Relaxed structures: Pt7Ag6

One point defect at a time was put into Pt7Ag6: Ag vacancy (16-fold site); Ag-on-Pt antisite (6-fold site). The perfect cell has 52 atoms. Its lattice was held, and the atoms relaxed.

A neutral Ag vacancy (16-fold site) in Pt7Ag6 (R-3m), 52-atom cell, relaxed in r2SCAN:
{"group": "R3m", "cell": {"a": 10.597, "c": 27.367}, "sites": [["Ag", "3a", 0, 0, 0.0644], ["Ag", "3a", 0, 0, 0.3329], ["Ag", "3a", 0, 0, 0.6663], ["Ag", "3a", 0, 0, 0.8501], ["Ag", "3a", 0, 0, 0.9566], ["Ag", "9b", 0.0002, 0.5001, 0.0491], ["Ag", "9b", 0.0009, 0.5004, 0.9487], ["Ag", "9b", 0.0019, 0.5009, 0.1522], ["Ag", "9b", 0.013, 0.5065, 0.8465], ["Ag", "9b", 0.1671, 0.3342, 0.6665], ["Ag", "9b", 0.1678, 0.3356, 0.9995], ["Pt", "3a", 0, 0, 0.5004], ["Pt", "9b", 0.0011, 0.5005, 0.4995], ["Pt", "9b", 0.0821, 0.1641, 0.7551], ["Pt", "9b", 0.0844, 0.1688, 0.578], ["Pt", "9b", 0.164, 0.082, 0.2431], ["Pt", "9b", 0.1681, 0.0841, 0.4223], ["Pt", "18c", 0.0016, 0.2532, 0.0881], ["Pt", "18c", 0.0851, 0.4168, 0.5778]]}

A neutral Ag vacancy (16-fold site) in Pt7Ag6 (R-3m), 52-atom cell, relaxed in PBEsol:
{"group": "R3m", "cell": {"a": 10.515, "c": 27.109}, "sites": [["Ag", "3a", 0, 0, 0.0622], ["Ag", "3a", 0, 0, 0.333], ["Ag", "3a", 0, 0, 0.6662], ["Ag", "3a", 0, 0, 0.8498], ["Ag", "3a", 0, 0, 0.9559], ["Ag", "9b", 0.0001, 0.5001, 0.0492], ["Ag", "9b", 0.001, 0.5005, 0.9488], ["Ag", "9b", 0.0014, 0.5007, 0.1522], ["Ag", "9b", 0.0095, 0.5047, 0.8466], ["Ag", "9b", 0.167, 0.334, 0.6667], ["Ag", "9b", 0.1677, 0.3353, 0.9995], ["Pt", "3a", 0, 0, 0.5003], ["Pt", "9b", 0.001, 0.5005, 0.4995], ["Pt", "9b", 0.0821, 0.1643, 0.7549], ["Pt", "9b", 0.0844, 0.1688, 0.5783], ["Pt", "9b", 0.164, 0.082, 0.2434], ["Pt", "9b", 0.1682, 0.0841, 0.4219], ["Pt", "18c", 0.0016, 0.2527, 0.088], ["Pt", "18c", 0.085, 0.4167, 0.5781]]}

A neutral Ag-on-Pt antisite (6-fold site) in Pt7Ag6 (R-3m), 52-atom cell, relaxed in r2SCAN:
{"group": "R-3m", "cell": {"a": 10.597, "c": 27.367}, "sites": [["Ag", "3a", 0, 0, 0], ["Ag", "6c", 0, 0, 0.1691], ["Ag", "6c", 0, 0, 0.348], ["Ag", "6c", 0, 0, 0.4501], ["Ag", "18h", 0.0028, 0.5014, 0.4496], ["Ag", "18h", 0.0053, 0.5026, 0.1656], ["Ag", "18h", 0.0063, 0.5031, 0.6532], ["Pt", "9e", 0, 0.5, 0], ["Pt", "18h", 0.0825, 0.1651, 0.2561], ["Pt", "18h", 0.0836, 0.1672, 0.0825], ["Pt", "36i", 0.0024, 0.2512, 0.5891]]}

A neutral Ag-on-Pt antisite (6-fold site) in Pt7Ag6 (R-3m), 52-atom cell, relaxed in PBEsol:
{"group": "R-3m", "cell": {"a": 10.515, "c": 27.109}, "sites": [["Ag", "3a", 0, 0, 0], ["Ag", "6c", 0, 0, 0.1686], ["Ag", "6c", 0, 0, 0.3479], ["Ag", "6c", 0, 0, 0.4501], ["Ag", "18h", 0.0025, 0.5012, 0.4496], ["Ag", "18h", 0.0041, 0.5021, 0.1657], ["Ag", "18h", 0.0049, 0.5024, 0.6531], ["Pt", "9e", 0, 0.5, 0], ["Pt", "18h", 0.0825, 0.1651, 0.2557], ["Pt", "18h", 0.0837, 0.1674, 0.0822], ["Pt", "36i", 0.0023, 0.2512, 0.5888]]}
